Magnetic moments of VBi2CrO6 (C2/c)

The starting structure is that of Bi2MnNiO6 (C2), with Ni replaced by V, and Mn replaced by Cr.

VASP relaxed the atoms and the lattice in PBE+U, with PBE PAW potentials (O, V_pv, Cr_pv, Bi), a 520 eV cutoff, Gaussian smearing of 0.05 eV, U = 3.25 eV on V d, U = 3.7 eV on Cr d and 5×5×3 k-points along the computed cell's own vectors. r2SCAN was run once at that geometry, with no U, from the same starting spins. Its potential for Cr has the 3p shell in the core. The spins are collinear and spin–orbit coupling is left out, so no moment has an orbital part. An atom's moment is the part within a sphere round it, so the atoms' moments needn't add up to the cell's. In a test, such moments on V to Ni lay typically 0.2 to 0.4 μB from measured ordered moments. In a test, a search of spin orders like the one below ended with antiparallel spins for three in four known antiferromagnets, and with parallel ones for seven in eight ferromagnets.

Computing times, on virtual CPUs of a shared server
Method | k-points | Work | Runs | Total CPU time
PBE+U (VASP) | 5×5×3 | 1 cell of 20 atoms, relaxed | 5 | 4.8 h
r2SCAN (VASP) | 5×5×3 | 1 cell of 20 atoms, fixed geometry | 1 | 90 min
A total includes any relaxation, mostly from another method's geometry, and further runs for band edges, spin states, other properties or references, whose cells and meshes can differ.

The PBE+U formation energy is against the pure elements, each relaxed by the same method but with no U on V or Cr. It includes the fitted corrections of Wang et al. (2021) that the Materials Project uses: −0.687 eV for each O, −1.700 eV for each V and −1.999 eV for each Cr. In a test on known compounds, such values lay typically 0.05 eV per atom from measured enthalpies, and over 0.18 in one case of ten. It doesn't show whether the crystal is stable against other compounds.

The crystal is monoclinic (C2/c). Its 20-atom cell in POSCAR format:
VBi2CrO6
1.0
4.8332 -2.8044 -0.0519
4.8332 2.8044 -0.0519
-3.1165 0 9.3698
O V Cr Bi
12 2 2 4
Direct
0.8589 0.9701 0.1669
0.0299 0.1411 0.8331
0.6454 0.5256 0.3331
0.4744 0.3546 0.6669
0.1331 0.5543 0.3758
0.4457 0.8669 0.6242
0.9303 0.3654 0.5879
0.6346 0.0697 0.4121
0.8697 0.426 0.0879
0.574 0.1303 0.9121
0.0586 0.6288 0.8758
0.3712 0.9414 0.1242
0.9932 0.0068 0
0.5111 0.4889 0.5
0.7522 0.7478 0.25
0.2522 0.2478 0.75
0.8276 0.9064 0.6211
0.0936 0.1724 0.3789
0.6767 0.5893 0.8789
0.4107 0.3233 0.1211

Spin moments in μB, in the same order of atoms:
PBE+U: −0.02 −0.02 −0.02 −0.02 −0.02 −0.02 −0.01 −0.01 −0.01 −0.01 −0.02 −0.02 1.87 1.87 2.94 2.94 0.03 0.03 0.03 0.03
r2SCAN: 0.00 0.00 0.00 0.00 −0.01 −0.01 0.00 0.00 0.00 0.00 −0.01 −0.01 1.82 1.82 2.89 2.89 0.04 0.04 0.04 0.04

Net spin moment of the 20-atom cell: PBE+U gives 10.00 μB, r2SCAN gives 10.00 μB
Formation energy: PBE+U gives −2.030 eV/atom
Volume: PBE+U gives 12.65 Å³ per atom

In PBE+U the state given has parallel spins, and a gap at the computed k-points. Its spins started with sizes of 3 μB on V and 4 μB on Cr. The crystal was first relaxed from a start with parallel spins, and two other patterns of signs were then tried at that geometry. The first state is the one given. The nearest other had antiparallel spins that don't cancel, with a net moment of 4.00 μB for this cell, and lay within 1 meV per atom of Cr or V of it, above or below. So small a difference leaves the true order open. The relaxation kept the symmetry of the atoms and their starting spins. Any distortions of under 0.02 Å were then averaged out. The crystal started in the space group C2 and ended in C2/c.